Relaxed structures: SbSBr

One point defect at a time was put into SbSBr: Sb vacancy; Br interstitial. The perfect cell has 24 atoms. Its lattice was held, and the atoms relaxed.

A neutral Sb vacancy in SbSBr (Pnma), 24-atom cell, spin-polarized, relaxed in PBE+D3(BJ) (VASP):
23
Lattice="0 -7.8608 0 8.1805 0 0 0 3.9304 9.7237" pbc="T T T"
S 1.203 -4.604 0.416
S 1.203 -1.292 0.416
Sb 7.038 -4.807 1.323
Sb 7.038 -1.089 1.323
Br 3.96 -6.878 1.689
Br 4.091 -2.948 1.751
Br 0.097 0.983 3
Br 8.106 -2.948 3.284
Sb 2.967 -4.913 3.634
Sb 2.967 -0.983 3.634
S 5.345 -4.933 4.387
S 5.345 -0.962 4.387
S 2.687 -2.948 5.422
S 2.633 0.983 5.407
Sb 5.084 -2.948 6.216
Sb 5.014 0.983 6.18
Br 7.963 -4.844 6.596
Br 7.963 -1.051 6.596
Br 4.015 -0.993 8.06
Br 4.015 2.958 8.06
Sb 0.789 -2.948 8.166
S 0.853 0.983 8.934
S 6.762 -2.948 9.372

A neutral Br interstitial in SbSBr (Pnma), 24-atom cell, relaxed in PBE+D3(BJ) (VASP):
25
Lattice="0 -7.8608 0 8.1805 0 0 0 3.9304 9.7237" pbc="T T T"
S 1.314 -0.983 0.394
S 1.401 -4.913 0.576
Sb 7.044 -0.983 1.109
Sb 7.135 -4.913 1.34
Br 4.262 -6.877 1.652
Br 4.262 -2.949 1.652
Br 0.05 -2.642 2.906
Br 0.05 0.677 2.906
Sb 3.167 -0.983 3.488
Sb 3.078 -4.913 3.645
S 5.532 -0.983 4.32
S 5.512 -4.913 4.401
Br 0.465 -4.913 4.757
S 2.841 -2.899 5.313
S 2.841 0.934 5.313
Sb 5.201 -2.917 6.114
Sb 5.201 0.952 6.114
Br 8.171 -0.983 6.407
Br 7.568 -4.913 7.274
Br 3.959 -0.983 8.007
Br 4.014 2.948 7.961
Sb 1.086 -2.855 8.484
Sb 1.086 0.89 8.484
S 6.862 -2.723 9.209
S 6.862 0.758 9.209
